Monoclinic Ba4Al2Ge2AsP from first principles

Ba4Al2Ge2AsP was modelled from Sr2AlGeP (P21/m) by replacing 50% of the P by As in an ordered pattern, then replacing Sr by Ba.

The geometry is from r2SCAN (VASP, 520 eV cutoff) under symmetry constraints. Single-point runs followed with the hybrid HSE06 (VASP). Values from PBEsol (VASP) follow a separate relaxation.

Computing times, on virtual CPUs of a shared Intel Xeon server
Method | k-points | One run
r2SCAN (VASP) | 3×6×3 | 11 min on 2 CPUs
PBEsol (VASP) | 3×6×3 | 2.2 min on 4 CPUs
LAK (VASP) | 3×6×3 | 2.7 min on 8 CPUs
mTASK (VASP) | 3×6×3 | 49 min on 1 CPU
r2SCANh (VASP) | 2×3×2 | 4.1 min on 8 CPUs
HSE06 (VASP) | 2×3×2 | 3.5 min on 8 CPUs
One run is the wall time to compute the 10-atom cell from scratch, at fixed geometry with those k-points, plus any analysis of its bands, orbitals and charges, which differs between methods.

The formation energy's elemental references include orthorhombic P. Optical values are for the mean permittivity over polarisations, from direct transitions, broadened by 0.1 eV or more, and lack excitons, local fields and phonons. They have a k-mesh of their own (4×8×4), which can leave them a few per cent off. For HSE06 they come from the transitions of r2SCAN, all moved by the difference between the direct gaps, which can jump by a few tenths of an eV where that gap changes its k-point or its bands. The onset of absorption is not the band gap. In tests on known crystals, it was typically 23% too low in PBEsol and 8% too low in r2SCAN, but 9% too high with the hybrid HSE06.

The crystal is monoclinic, Pm (No. 6), with a = 8.014 Å, b = 4.393 Å, c = 9.955 Å, β = 107.0°. Its sites are Al 1b (0.514, 1/2, 0.740), 1a (0.478, 0, 0.259); As 1b (0.824, 1/2, 0.825); P 1a (0.180, 0, 0.177); Ge 1b (0.650, 1/2, 0.296), 1a (0.343, 0, 0.700); Ba 1b (0.200, 1/2, 0.408), 1a (0.803, 0, 0.587), 1b (0.232, 1/2, 0.958), 1a (0.775, 0, 0.050).

Property | Method and value
Band gap (eV) | r2SCAN gives 0.31, HSE06 gives 0.58, PBEsol gives 0.08
Formation energy (eV/atom) | r2SCAN gives −0.860, PBEsol gives −0.706
Volume per atom (Å³) | r2SCAN gives 33.51, PBEsol gives 32.17
Onset of strong absorption (10 per μm), in eV | r2SCAN gives 0.91, HSE06 gives 1.15, PBEsol gives 0.77

In r2SCAN the valence edge is mainly Ge p and As p; the conduction edge is mainly Ba d and Al p. mTASK in the program VASP disagrees on the band gap, giving 0.84 eV.

At 0 K, the machine-learned potential MACE-MPA-0 finds no imaginary vibration in a supercell of 80 atoms.